Relaxed structures: W3MoN4

One point defect at a time was put into W3MoN4: N vacancy (next to 1 Mo and 5 W); Mo vacancy; B interstitial. The perfect cell has 32 atoms. Its lattice was held, and the atoms relaxed.

W3MoN4 (Pmn21), relaxed in r2SCAN:
{"group": "Pmn2_1", "cell": {"a": 5.749, "b": 5.718, "c": 4.945}, "sites": [["Mo", "2a", 0, 0.6256, 0.4991], ["N", "4b", 0.2435, 0.1229, 0.1689], ["N", "4b", 0.2497, 0.3726, 0.6645], ["W", "2a", 0, 0.1239, 0.5006], ["W", "2a", 0, 0.3758, 0.9985], ["W", "2a", 0, 0.8742, 0.0016]]}

W3MoN4 (Pmn21), relaxed in PBEsol:
{"group": "Pmn2_1", "cell": {"a": 5.717, "b": 5.695, "c": 4.925}, "sites": [["Mo", "2a", 0, 0.6252, 0.4992], ["N", "4b", 0.2445, 0.1232, 0.1686], ["N", "4b", 0.2499, 0.373, 0.6649], ["W", "2a", 0, 0.1243, 0.5006], ["W", "2a", 0, 0.3759, 0.9986], ["W", "2a", 0, 0.8741, 0.0014]]}

A neutral N vacancy (next to 1 Mo and 5 W) in W3MoN4 (Pmn21), 32-atom cell, relaxed in r2SCAN:
31
Lattice="0 5.7178 4.9449 0 -5.7178 4.9449 5.7493 0 4.9449" pbc="T T T"
Mo 0.003 2.129 2.49
N 1.361 -0.703 4.12
N 1.441 2.132 4.119
W 0.005 -5.004 4.925
Mo 2.869 -2.142 4.934
W 2.869 0.715 4.936
W 0.003 3.574 4.944
N 1.457 -5.015 6.593
N 1.445 -2.134 6.615
N 4.306 -2.115 6.604
N 1.473 0.698 6.594
N 4.283 0.682 6.584
N 1.431 3.592 6.613
W 2.874 -3.559 7.426
W 0.005 -0.718 7.416
W 2.901 -0.719 7.422
W 5.715 -0.716 7.444
W 2.875 2.133 7.424
Mo 0.003 2.167 7.434
W 2.874 5.002 7.402
N 4.346 5.014 9.041
N 4.31 -3.571 9.093
N 1.469 -0.706 9.062
N 1.436 2.133 9.054
N 4.313 2.124 9.089
Mo 2.896 -2.136 9.884
W 5.726 -2.138 9.886
W 2.9 0.709 9.877
W 5.715 0.702 9.875
N 4.31 -2.144 11.53
N 4.284 0.717 11.516

A neutral N vacancy (next to 1 Mo and 5 W) in W3MoN4 (Pmn21), 32-atom cell, relaxed in PBEsol:
31
Lattice="0 5.6948 4.9251 0 -5.6948 4.9251 5.7174 0 4.9251" pbc="T T T"
Mo 0 2.122 2.476
N 1.354 -0.702 4.105
N 1.431 2.125 4.099
W 0.004 -4.981 4.909
Mo 2.856 -2.135 4.917
W 2.855 0.712 4.916
W 0.002 3.557 4.925
N 1.446 -4.993 6.568
N 1.435 -2.127 6.586
N 4.283 -2.107 6.579
N 1.459 0.698 6.569
N 4.264 0.681 6.562
N 1.423 3.574 6.585
W 2.858 -3.545 7.394
W 0.005 -0.714 7.384
W 2.879 -0.716 7.391
W 5.691 -0.713 7.407
W 2.859 2.128 7.393
Mo 0 2.155 7.401
W 2.858 4.98 7.374
N 1.468 -0.704 9.029
N 1.427 2.126 9.018
N 4.317 4.992 9.008
N 4.286 -3.553 9.054
N 4.29 2.115 9.05
Mo 2.872 -2.133 9.849
W 5.701 -2.134 9.85
W 2.877 0.709 9.84
W 5.692 0.705 9.841
N 4.286 -2.133 11.48
N 4.264 0.712 11.469

A neutral Mo vacancy in W3MoN4 (Pmn21), 32-atom cell, relaxed in r2SCAN:
31
Lattice="0 5.7178 4.9449 0 -5.7178 4.9449 5.7493 0 4.9449" pbc="T T T"
W 0.006 -0.706 2.476
N 1.389 -0.693 4.107
N 1.423 2.132 4.128
W -0.001 -4.998 4.914
W 0.001 0.719 4.914
W 2.875 0.715 4.946
W 0.098 -2.145 4.952
N 1.481 -4.998 6.578
N 1.381 -2.127 6.609
N 4.368 -2.127 6.609
N 1.469 0.689 6.583
N 4.281 0.689 6.583
N 1.463 3.587 6.62
W 2.875 -3.558 7.415
W 2.875 -0.734 7.392
Mo 0.007 2.134 7.424
Mo 5.742 2.134 7.424
W 2.875 2.158 7.437
W 2.875 4.993 7.424
N 4.326 -3.586 9.072
N 1.384 -0.71 9.057
N 4.366 -0.71 9.057
N 1.41 2.125 9.072
N 4.339 2.125 9.072
N 4.361 5.024 9.052
Mo 2.875 -2.154 9.901
W 2.875 0.715 9.884
W 5.651 3.572 9.897
N 4.268 0.72 11.523
N 4.287 -2.131 11.565
W 5.744 -0.706 12.366

A neutral Mo vacancy in W3MoN4 (Pmn21), 32-atom cell, relaxed in PBEsol:
31
Lattice="0 5.6948 4.9251 0 -5.6948 4.9251 5.7174 0 4.9251" pbc="T T T"
W 0.006 -0.703 2.464
N 1.389 -0.693 4.093
N 1.413 2.127 4.11
W 0.094 -2.139 4.931
W 0.001 0.717 4.899
W 2.859 0.713 4.923
N 1.467 -4.974 6.552
N 1.383 -2.121 6.58
N 4.334 -2.121 6.58
N 1.458 0.685 6.557
N 4.26 0.685 6.557
N 1.452 3.57 6.594
W 2.859 -3.54 7.385
W 2.859 -0.734 7.367
Mo 0.007 2.126 7.394
W 2.859 2.145 7.406
Mo 5.711 2.126 7.394
W 2.859 4.977 7.396
N 4.305 -3.568 9.035
N 1.381 -0.709 9.022
N 4.337 -0.709 9.022
N 1.409 2.119 9.035
N 4.308 2.119 9.035
N 4.328 5.001 9.018
W 5.717 -4.978 9.824
W 2.859 0.711 9.843
Mo 2.859 -2.143 9.863
W 5.623 3.556 9.856
N 4.266 -2.125 11.519
N 4.251 0.721 11.477
W 5.712 -0.703 12.315

A neutral B interstitial in W3MoN4 (Pmn21), 32-atom cell, relaxed in r2SCAN:
33
Lattice="0 5.7178 4.9449 0 -5.7178 4.9449 5.7493 0 4.9449" pbc="T T T"
Mo 0.101 1.92 2.201
N 1.327 -0.666 4.069
N 1.402 2.114 4.094
N 3.993 -0.551 4.201
Mo 2.888 -2.15 4.924
W 2.753 0.79 4.946
W 0.053 3.569 4.94
N 1.512 -2.133 6.454
N 1.606 -5.028 6.576
N 4.314 -2.128 6.554
N 1.596 0.714 6.574
N 4.211 0.672 6.564
N 1.515 3.59 6.605
W 0.075 -0.484 7.162
W 5.726 -0.693 7.297
W 2.872 -3.548 7.398
W 2.87 -0.746 7.393
W 2.847 5.031 7.445
W 2.834 2.108 7.454
N 5.333 3.569 8.011
N 4.281 -3.539 8.987
N 4.296 -0.755 8.975
N 1.362 -0.666 9.014
N 1.35 2.099 9.04
N 3.989 1.977 9.148
W 5.589 0.774 9.738
W 5.585 -5.053 9.755
W 5.731 -2.145 9.836
Mo 2.931 -2.148 9.895
W 2.751 0.634 9.883
N 4.223 0.743 11.497
B 4.414 -2.151 11.681
Mo 5.721 2.144 12.235

A neutral B interstitial in W3MoN4 (Pmn21), 32-atom cell, relaxed in PBEsol:
33
Lattice="0 5.6948 4.9251 0 -5.6948 4.9251 5.7174 0 4.9251" pbc="T T T"
Mo 0.094 1.911 2.206
N 1.334 -0.669 4.055
N 1.388 2.107 4.072
N 3.991 -0.553 4.182
Mo 2.87 -2.139 4.903
W 2.743 0.785 4.921
W 0.043 3.554 4.921
N 1.489 -2.125 6.427
N 1.581 -5.015 6.545
N 4.278 -2.121 6.531
N 1.571 0.722 6.541
N 4.197 0.669 6.533
N 1.503 3.573 6.574
W 0.07 -0.483 7.147
W 5.694 -0.704 7.278
W 2.851 -3.534 7.368
W 2.849 -0.741 7.362
W 2.821 2.1 7.421
W 2.834 5.011 7.413
N 5.299 3.551 7.979
N 4.271 -0.753 8.945
N 4.255 -3.522 8.956
N 1.356 -0.668 8.977
N 1.352 2.095 9.002
N 3.984 1.976 9.111
W 5.565 -5.025 9.722
W 5.57 0.766 9.707
Mo 2.903 -2.139 9.846
W 5.708 -2.138 9.791
W 2.742 0.634 9.841
N 4.207 0.744 11.448
B 4.386 -2.143 11.621
Mo 5.688 2.15 12.2
